Trigonal RbSrRhF6 from first principles

RbSrRhF6 was modelled from NaSrRhF6 (P312) by replacing Na by Rb.

How was it computed?
Structure relaxed by r2SCAN in our DFT code. Relaxed separately: the hybrid HSE06 (VASP) and PBEsol (Quantum ESPRESSO).

Computing times, on virtual CPUs of a shared AMD EPYC server
Method | k-points | One run
r2SCAN (our DFT code) | 6×6×5 | 62 s on 1 CPU
PBEsol (Quantum ESPRESSO) | 6×6×5 | not given
r2SCAN-L (VASP) | 6×6×5 | not given
r2SCAN+SOC (our DFT code) | 6×6×5 | 89 s on 1 CPU
HISS (our DFT code) | 3×3×3 | 65 s on 1 CPU
HSE06 (VASP) | 3×3×3 | not given
One run is the wall time to compute the 9-atom cell from scratch, at fixed geometry with those k-points, plus any analysis of its bands, orbitals and charges, which differs between methods. Semilocal runs correct the energies, forces and stresses of HISS (our DFT code) and HSE06 (VASP) for a coarse k-mesh, and a single run's time leaves them out.

A machine-learned potential finds that this structure, once disturbed, distorts and gains at least 52 meV per atom. The HSE06 k-mesh is coarse, which can put its gap about 0.05 eV off.

Where are the atoms?
Trigonal, P312 (No. 149), with a = 5.967 Å, c = 5.039 Å
F 6l (0.6340, 0.0480, 0.235)
Rb 1a (0, 0, 0)
Sr 1d (1/3, 2/3, 1/2)
Rh 1e (2/3, 1/3, 0)

Rb has 6 F at 2.62 Å; Sr has 6 F at 2.47 Å; Rh has 6 F at 2.00 Å.

What does the calculation predict?
Property | Method and value
Band gap (eV) | r2SCAN gives 2.55, HSE06 gives 4.48, PBEsol gives 1.87
Formation energy (eV/atom) | r2SCAN gives −2.821, HSE06 gives −2.773, PBEsol gives −2.557
Volume per atom (Å³) | r2SCAN gives 17.26, HSE06 gives 17.45, PBEsol gives 17.03
Bulk modulus (GPa) | PBEsol gives 53
Long-wavelength refractive index | r2SCAN gives 1.52, PBEsol gives 1.57
Shear modulus (GPa) | PBEsol gives 18

In r2SCAN the gap is nearly direct; the valence edge is mainly Rh d and F p; the conduction edge is mainly Rh d and F p. The hybrid HISS in our DFT code disagrees on the band gap, giving 5.85 eV. PBEsol+DMFT in the program w2dynamics has no result, as its self-consistent loop didn't settle.

What is known of its stability?
At 0 K, r2SCAN finds it unstable, with imaginary vibration at the zone centre (down to 63i cm⁻¹).